Computed properties of ZrNb2V3N6 (P3m1)

This crystal was built from HfNb2V3N6 (P3m1; itself made from NbN by substitution) by replacing Hf by Zr.

Method
Structure relaxed by PBE in the program GPAW. Also run on that structure: LAK (VASP). Relaxed separately: the machine-learned potential MACE-MPA-0.

Computing times, on virtual CPUs of a shared server
Method | k-points | One run
PBE (GPAW) | 13×13×2 | 2.3 min on 8 CPUs
LAK (VASP) | 13×13×2 | not given
MACE-MPA-0 | n/a | under 1 s on 1 CPU
One run is the wall time to compute the 12-atom cell from scratch, at fixed geometry with those k-points, plus any analysis of its bands, orbitals and charges, which differs between methods.

The density of states is a broadened average over interpolated bands, and can be 20% or more from the value at the Fermi level itself.

Structure
data_ZrNb2V3N6
_symmetry_space_group_name_H-M 'P3m1'
_symmetry_Int_Tables_number 156
_cell_length_a 2.925
_cell_length_b 2.925
_cell_length_c 16.062
_cell_angle_alpha 90
_cell_angle_beta 90
_cell_angle_gamma 120
loop_
_atom_site_label
_atom_site_fract_x
_atom_site_fract_y
_atom_site_fract_z
N1 0.3333 0.6667 0.172
N2 0.3333 0.6667 0.0007
N3 0.3333 0.6667 0.5036
N4 0.3333 0.6667 0.3454
N5 0.3333 0.6667 0.8169
N6 0.3333 0.6667 0.661
V1 0 0 0.5825
V2 0.6667 0.3333 0.4252
V3 0.6667 0.3333 0.741
Nb1 0 0 0.2593
Nb2 0.6667 0.3333 0.0843
Zr1 0 0 0.9081

Stability
At 0 K, MACE-MPA-0 finds no imaginary vibration in a supercell of 48 atoms.

Properties
Property | Method and value
Formation energy (eV/atom) | PBE gives −1.090, MACE-MPA-0 gives −1.103
Volume per atom (Å³) | PBE gives 9.91, MACE-MPA-0 gives 10.02
Bulk modulus (GPa) | MACE-MPA-0 gives 293
Density of states within 0.4 eV of E_F (states/eV per atom) | PBE gives 0.41, LAK gives 0.36

It has no band gap in PBE, and the states at the Fermi level are mainly V d.